In2HgTe2 (P21/m)

The starting structure is a calculated one from the Alexandria database (agm005914960).

How was it computed?
Structure relaxed by PBEsol in the program GPAW. Also run on that structure: the hybrid HSE06 (VASP). Relaxed separately: the machine-learned potential PET-OMAD-S and r2SCAN (VASP).

Computing times, on virtual CPUs of a shared Intel Xeon server
Method | k-points | One run
PBEsol (GPAW) | 5×8×3 | 2.3 min on 6 CPUs
SCAN+rVV10 (VASP) | 5×8×3 | not given
r2SCAN (VASP) | 5×8×3 | not given
HSE06 (VASP) | 6×8×4 | not given
PET-OMAD-S | n/a | under 1 s on 1 CPU
One run is the wall time to compute the 10-atom cell from scratch, at fixed geometry with those k-points, plus any analysis of its bands, orbitals and charges, which differs between methods. HSE06 (VASP) takes its exact exchange from every second k-point along each axis.

HSE06 tends to make a metal's bands too wide and its moments too large, so a GGA is often nearer to measurement. The density of states is a broadened average over interpolated bands, and can be 20% or more from the value at the Fermi level itself. A review of the runs doubts the volume per atom, density of states and formation energy from r2SCAN (VASP), as this method may have relaxed the cell to another structure than the given one.

Where are the atoms?
The crystal is monoclinic (P21/m). Its primitive cell in extended XYZ format, in Å:
10
Lattice="6.1168 0 -0.0525 0 4.2406 0 -0.9633 0 11.3927" pbc="T T T"
In 4.111 3.18 4.419
In 1.042 1.06 6.921
In 4.119 3.18 8.919
In 1.034 1.06 2.421
Te 1.044 3.18 4.598
Te 4.11 1.06 6.742
Te 1.08 3.18 8.988
Te 4.073 1.06 2.352
Hg 1.112 3.18 0.419
Hg 4.042 1.06 10.921

What does the calculation predict?
Formation energy (eV/atom): PBEsol gives −0.182, PET-OMAD-S gives −0.193, r2SCAN gives −0.274
Volume per atom (Å³): PBEsol gives 29.53, PET-OMAD-S gives 29.55, r2SCAN gives 31.10
Bulk modulus (GPa): PET-OMAD-S gives 34
Density of states at E_F (states/eV per atom): PBEsol gives 0.38, HSE06 gives 0.30, r2SCAN gives 0.35

It has no band gap in PBEsol, and the states at the Fermi level are mainly Te p and In s. It has none in HSE06 either.

What is known of its stability?
At 0 K, PET-OMAD-S finds no imaginary vibration in a supercell of 80 atoms.